HfRhAu2 (P4/mmm)

This crystal was built from ScRhAu2 (P4/mmm) by replacing Sc by Hf.

Method
Our DFT code relaxed the cell in r2SCAN, with our DFT code's soft PAW datasets, plane waves to 500 eV, Gaussian smearing of 0.1 eV. That geometry also served for all-electron PBEsol+SOC (FLEUR). A copy was also relaxed with the hybrid HSE06 (our DFT code) and PBEsol (our DFT code).

Computing times, on virtual CPUs of a shared AMD EPYC server
Method | k-points | One run
r2SCAN (our DFT code) | 10×10×9 | 46 s on 1 CPU
r2SCAN (VASP) | 10×10×9 | not given
PBEsol (our DFT code) | 10×10×9 | 32 s on 1 CPU
PBEsol+SOC (FLEUR) | 10×10×9 | not given
SCAN (VASP) | 10×10×9 | not given
HISS (our DFT code) | 8×8×7 | 31 s on 4 CPUs
HSE06 (our DFT code) | 8×8×7 | 29 s on 4 CPUs
RPA@r2SCAN (VASP) | n/a | not given
PBEsol+DMFT (w2dynamics) | 14×14×14 | not given
One run is the wall time to compute the 4-atom cell from scratch, at fixed geometry with those k-points, plus any analysis of its bands, orbitals and charges, which differs between methods. The RPA's time for a cell covers about twenty starts of its program, on the primitive cell and several k-meshes, which count as one run. DMFT's k-points and times are for primitive cells, which can have fewer atoms, and one run covers its bands and all the iterations of its loop.

A machine-learned potential finds that this structure, once disturbed, distorts and gains at least 6 meV per atom. The Fermi velocity is from interpolated bands, which at times puts it 10 to 20% too low. HSE06 tends to make a metal's bands too wide and its moments too large, so a GGA is often nearer to measurement. The density of states is a broadened average over interpolated bands, and can be 20% or more from the value at the Fermi level itself.

Structure
The crystal is tetragonal (P4/mmm). Its primitive cell in extended XYZ format, in Å:
4
Lattice="2.8675 0 2.8675 2.8675 0 -2.8675 0 4.1239 0" pbc="T T T"
Hf 0 0 0
Rh 2.868 0 0
Au 1.434 2.062 -1.434
Au 1.434 2.062 1.434

Properties
Property | r2SCAN | HSE06 | PBEsol | PBEsol+SOC
Formation energy (eV/atom) | −0.493 | −0.525 | −0.494 | n/a
Volume per atom (Å³) | 16.95 | 16.94 | 16.62 | n/a
Bulk modulus (GPa) | n/a | 189 | 200 | n/a
Density of states at E_F (states/eV per atom) | 0.79 | 0.57 | 0.84 | 0.87
Shear modulus (GPa) | n/a | 51 | 52 | n/a
Debye temperature from elasticity (K) | n/a | 229 | 232 | n/a
Highest phonon at Γ (cm⁻¹) | 176 | 178 | 180 | n/a
Mean Fermi velocity (10⁵ m/s) | 2.9 | 3.8 | 2.7 | 2.5

It has no band gap in r2SCAN. It has none in HISS or HSE06 either. The machine-learned potential PET-OMat-S disagrees on the shear modulus, giving 31 GPa. Dynamical mean-field theory (PBEsol+DMFT in w2dynamics; U = 4.5 eV and J = 0.67 eV on Rh d) describes the paramagnet at 600 K. Such results depend on U and J. The paramagnet is a Fermi liquid. It has a mass enhancement of 1.0 and no large unscreened d moment.

Stability
At 0 K, r2SCAN finds no imaginary vibration at the zone centre, though the machine-learned potential PET-OMat-S finds it unstable, with imaginary vibration in a supercell of 32 atoms (down to 27i cm⁻¹). The RPA's numerical error is about 5 meV per atom in a crystal with a clear gap and 15 in one without, or at times three times that, so it doesn't resolve smaller differences. In RPA@r2SCAN (VASP), at the r2SCAN geometry, this crystal's formation energy from the elements is −0.441 eV/atom.